Relaxed structures: SnS

Biaxial strain was applied to SnS in the (001) plane. Positive strain is tensile. The atoms and the rest of the lattice relaxed, so that the only stress is the imposed one.

SnS (Cmcm), unstable to distortion according to a learned potential, relaxed in HSE06 (VASP):
{"group": "Cmcm", "cell": {"a": 4.081, "b": 11.743, "c": 4.085}, "sites": [["S", "4c", 0, 0.3459, 0.75], ["Sn", "4c", 0, 0.1279, 0.75]]}

SnS (Cmcm), unstable to distortion according to a learned potential, relaxed in SCAN+rVV10 (VASP):
{"group": "Cmcm", "cell": {"a": 4.069, "b": 11.482, "c": 4.078}, "sites": [["S", "4c", 0, 0.3491, 0.75], ["Sn", "4c", 0, 0.1246, 0.75]]}

SnS (Cmcm), +1% biaxial strain in the (001) plane, relaxed in HSE06 (VASP):
{"group": "Cmcm", "cell": {"a": 4.122, "b": 11.863, "c": 4.064}, "sites": [["S", "4c", 0, 0.345, 0.25], ["Sn", "4c", 0, 0.1293, 0.25]]}

SnS (Cmcm), +1% biaxial strain in the (001) plane, relaxed in PBEsol (VASP):
{"group": "Cmcm", "cell": {"a": 4.081, "b": 11.408, "c": 4.013}, "sites": [["S", "4c", 0, 0.3513, 0.25], ["Sn", "4c", 0, 0.1243, 0.25]]}

SnS (Cmcm), +1% biaxial strain in the (001) plane, relaxed in r2SCAN (VASP):
{"group": "Cmcm", "cell": {"a": 4.127, "b": 11.918, "c": 4.069}, "sites": [["S", "4c", 0, 0.3448, 0.75], ["Sn", "4c", 0, 0.1291, 0.75]]}

SnS (Cmcm), +1% biaxial strain in the (001) plane, relaxed in SCAN+rVV10 (VASP):
{"group": "Cmcm", "cell": {"a": 4.112, "b": 11.606, "c": 4.052}, "sites": [["S", "4c", 0, 0.3478, 0.75], ["Sn", "4c", 0, 0.1255, 0.75]]}

SnS (Cmcm), +2% biaxial strain in the (001) plane, relaxed in HSE06 (VASP):
{"group": "Cmcm", "cell": {"a": 4.162, "b": 11.98, "c": 4.044}, "sites": [["S", "4c", 0, 0.3441, 0.25], ["Sn", "4c", 0, 0.1307, 0.25]]}

SnS (Cmcm), +2% biaxial strain in the (001) plane, relaxed in PBEsol (VASP):
{"group": "Cmcm", "cell": {"a": 4.122, "b": 11.521, "c": 3.988}, "sites": [["S", "4c", 0, 0.3503, 0.75], ["Sn", "4c", 0, 0.1253, 0.75]]}

SnS (Cmcm), +2% biaxial strain in the (001) plane, relaxed in r2SCAN (VASP):
{"group": "Cmcm", "cell": {"a": 4.168, "b": 12.036, "c": 4.048}, "sites": [["S", "4c", 0, 0.3439, 0.75], ["Sn", "4c", 0, 0.1304, 0.75]]}

SnS (Cmcm), +2% biaxial strain in the (001) plane, relaxed in SCAN+rVV10 (VASP):
{"group": "Cmcm", "cell": {"a": 4.152, "b": 11.721, "c": 4.03}, "sites": [["S", "4c", 0, 0.3471, 0.25], ["Sn", "4c", 0, 0.127, 0.25]]}

SnS (Cmcm), +3% biaxial strain in the (001) plane, relaxed in HSE06 (VASP):
{"group": "Cmcm", "cell": {"a": 4.203, "b": 12.098, "c": 4.026}, "sites": [["S", "4c", 0, 0.3433, 0.25], ["Sn", "4c", 0, 0.1321, 0.25]]}

SnS (Cmcm), +3% biaxial strain in the (001) plane, relaxed in PBEsol (VASP):
{"group": "Cmcm", "cell": {"a": 4.162, "b": 11.634, "c": 3.963}, "sites": [["S", "4c", 0, 0.3493, 0.25], ["Sn", "4c", 0, 0.1265, 0.25]]}

SnS (Cmcm), +3% biaxial strain in the (001) plane, relaxed in r2SCAN (VASP):
{"group": "Cmcm", "cell": {"a": 4.209, "b": 12.154, "c": 4.029}, "sites": [["S", "4c", 0, 0.3431, 0.25], ["Sn", "4c", 0, 0.1319, 0.25]]}

SnS (Cmcm), +3% biaxial strain in the (001) plane, relaxed in SCAN+rVV10 (VASP):
{"group": "Cmcm", "cell": {"a": 4.193, "b": 11.836, "c": 4.012}, "sites": [["S", "4c", 0, 0.3463, 0.75], ["Sn", "4c", 0, 0.1288, 0.75]]}

SnS (Cmcm), +3% biaxial strain in the (001) plane, other dimensions held, relaxed in HSE06 (VASP):
{"group": "Cmcm", "cell": {"a": 4.203, "b": 12.098, "c": 4.085}, "sites": [["S", "4c", 0, 0.3438, 0.25], ["Sn", "4c", 0, 0.1331, 0.25]]}

SnS (Cmcm), +3% biaxial strain in the (001) plane, other dimensions held, relaxed in PBEsol (VASP):
{"group": "Cmcm", "cell": {"a": 4.162, "b": 11.634, "c": 4.039}, "sites": [["S", "4c", 0, 0.3498, 0.25], ["Sn", "4c", 0, 0.1277, 0.25]]}

SnS (Cmcm), +3% biaxial strain in the (001) plane, other dimensions held, relaxed in r2SCAN (VASP):
{"group": "Cmcm", "cell": {"a": 4.209, "b": 12.154, "c": 4.089}, "sites": [["S", "4c", 0, 0.3436, 0.25], ["Sn", "4c", 0, 0.1329, 0.25]]}

SnS (Cmcm), +3% biaxial strain in the (001) plane, other dimensions held, relaxed in SCAN+rVV10 (VASP):
{"group": "Cmcm", "cell": {"a": 4.193, "b": 11.836, "c": 4.077}, "sites": [["S", "4c", 0, 0.3473, 0.75], ["Sn", "4c", 0, 0.1301, 0.75]]}
